Relaxed structures: Y2Sc3AlN6

Hydrostatic pressure was applied to Y2Sc3AlN6. The atoms and the lattice relaxed at each pressure.

Y2Sc3AlN6 (C2/m), at 5 GPa, relaxed in PBE:
{"group": "C2/m", "cell": {"a": 5.62, "b": 9.627, "c": 5.596, "beta": 110.35}, "sites": [["Al", "2a", 0, 0, 0], ["N", "4i", 0.2377, 0.5, 0.2418], ["N", "8j", 0.2423, 0.1571, 0.2317], ["Sc", "2d", 0, 0.5, 0.5], ["Sc", "4g", 0, 0.3359, 0], ["Y", "4h", 0, 0.1673, 0.5]]}

Y2Sc3AlN6 (C2/m), at 10 GPa, relaxed in PBE:
{"group": "C2/m", "cell": {"a": 5.573, "b": 9.555, "c": 5.551, "beta": 110.28}, "sites": [["Al", "2a", 0, 0, 0], ["N", "4i", 0.2382, 0.5, 0.2412], ["N", "8j", 0.2422, 0.1569, 0.2313], ["Sc", "2d", 0, 0.5, 0.5], ["Sc", "4g", 0, 0.3356, 0], ["Y", "4h", 0, 0.1675, 0.5]]}

Y2Sc3AlN6 (C2/m), at 15 GPa, relaxed in PBE:
{"group": "C2/m", "cell": {"a": 5.531, "b": 9.49, "c": 5.51, "beta": 110.23}, "sites": [["Al", "2a", 0, 0, 0], ["N", "4i", 0.2387, 0.5, 0.2407], ["N", "8j", 0.2421, 0.1567, 0.2309], ["Sc", "2d", 0, 0.5, 0.5], ["Sc", "4g", 0, 0.3354, 0], ["Y", "4h", 0, 0.1677, 0.5]]}
